Relaxed structures: Zr5Ge3

Hydrostatic pressure was applied to Zr5Ge3. The atoms and the lattice relaxed at each pressure.

Zr5Ge3 (P63/mcm), relaxed in r2SCAN (VASP):
{"group": "P6_3/mcm", "cell": {"a": 8.078, "c": 5.619}, "sites": [["Ge", "6g", 0, 0.3876, 0.75], ["Zr", "4d", "1/3", "2/3", 0], ["Zr", "6g", 0, 0.2546, 0.25]]}

Zr5Ge3 (P63/mcm), at 3 GPa, relaxed in r2SCAN (VASP):
{"group": "P6_3/mcm", "cell": {"a": 8.023, "c": 5.57}, "sites": [["Ge", "6g", 0, 0.3883, 0.75], ["Zr", "4d", "1/3", "2/3", 0], ["Zr", "6g", 0, 0.2535, 0.25]]}

Zr5Ge3 (P63/mcm), at 3 GPa, relaxed in PBEsol (VASP):
{"group": "P6_3/mcm", "cell": {"a": 7.959, "c": 5.511}, "sites": [["Ge", "6g", 0, 0.3894, 0.75], ["Zr", "4d", "1/3", "2/3", 0], ["Zr", "6g", 0, 0.2524, 0.25]]}

Zr5Ge3 (P63/mcm), at 6 GPa, relaxed in r2SCAN (VASP):
{"group": "P6_3/mcm", "cell": {"a": 7.973, "c": 5.525}, "sites": [["Ge", "6g", 0, 0.3887, 0.75], ["Zr", "4d", "1/3", "2/3", 0], ["Zr", "6g", 0, 0.2526, 0.25]]}

Zr5Ge3 (P63/mcm), at 6 GPa, relaxed in PBEsol (VASP):
{"group": "P6_3/mcm", "cell": {"a": 7.912, "c": 5.468}, "sites": [["Ge", "6g", 0, 0.3899, 0.75], ["Zr", "4d", "1/3", "2/3", 0], ["Zr", "6g", 0, 0.2514, 0.25]]}

Zr5Ge3 (P63/mcm), at 12 GPa, relaxed in r2SCAN (VASP):
{"group": "P6_3/mcm", "cell": {"a": 7.885, "c": 5.445}, "sites": [["Ge", "6g", 0, 0.3896, 0.75], ["Zr", "4d", "1/3", "2/3", 0], ["Zr", "6g", 0, 0.251, 0.25]]}

Zr5Ge3 (P63/mcm), at 12 GPa, relaxed in PBEsol (VASP):
{"group": "P6_3/mcm", "cell": {"a": 7.826, "c": 5.391}, "sites": [["Ge", "6g", 0, 0.3907, 0.75], ["Zr", "4d", "1/3", "2/3", 0], ["Zr", "6g", 0, 0.2498, 0.25]]}
